Relaxed structures: Pb2SnS2Te

In Pb2SnS2Te, one S atom in 8 (next to 6 Pb) was replaced by F or Bi. All runs used one cell of 24 atoms, in which the atoms and the lattice relaxed.

Pb2SnS2Te (P3m1), relaxed in PBE (GPAW):
{"group": "P3m1", "cell": {"a": 4.335, "c": 10.731}, "sites": [["Pb", "1a", 0, 0, 0.6945], ["Pb", "1b", "1/3", "2/3", 0.0117], ["S", "1a", 0, 0, 0.1536], ["S", "1c", "2/3", "1/3", 0.835], ["Sn", "1c", "2/3", "1/3", 0.3182], ["Te", "1b", "1/3", "2/3", 0.4869]]}

F substituting for S (next to 6 Pb) in Pb2SnS2Te (P3m1), 1 in 8, relaxed in PBE (GPAW):
{"group": "P3m1", "cell": {"a": 8.65, "c": 10.561}, "sites": [["F", "1a", 0, 0, 0.9038], ["Pb", "1b", "1/3", "2/3", 0.9992], ["Pb", "1c", "2/3", "1/3", 0.6863], ["Pb", "3d", 0.1664, 0.3329, 0.6824], ["Pb", "3d", 0.3229, 0.1615, 0.9972], ["S", "1c", "2/3", "1/3", 0.1586], ["S", "3d", 0.0018, 0.5009, 0.8424], ["S", "3d", 0.1672, 0.3345, 0.1633], ["Sn", "1a", 0, 0, 0.3103], ["Sn", "3d", 0.5025, 0.0051, 0.303], ["Te", "1b", "1/3", "2/3", 0.505], ["Te", "3d", 0.3353, 0.1676, 0.4906]]}

Bi substituting for S (next to 6 Pb) in Pb2SnS2Te (P3m1), 1 in 8, relaxed in PBE (GPAW):
{"group": "P3m1", "cell": {"a": 8.665, "c": 10.979}, "sites": [["Bi", "1a", 0, 0, 0.8349], ["Pb", "1b", "1/3", "2/3", 0.0149], ["Pb", "1c", "2/3", "1/3", 0.7002], ["Pb", "3d", 0.1774, 0.3548, 0.6895], ["Pb", "3d", 0.3336, 0.1668, 0.0185], ["S", "1c", "2/3", "1/3", 0.1687], ["S", "3d", 0.0014, 0.5007, 0.8338], ["S", "3d", 0.1669, 0.3338, 0.1522], ["Sn", "1a", 0, 0, 0.3246], ["Sn", "3d", 0.5031, 0.0062, 0.3171], ["Te", "1b", "1/3", "2/3", 0.4727], ["Te", "3d", 0.3362, 0.1681, 0.4835]]}
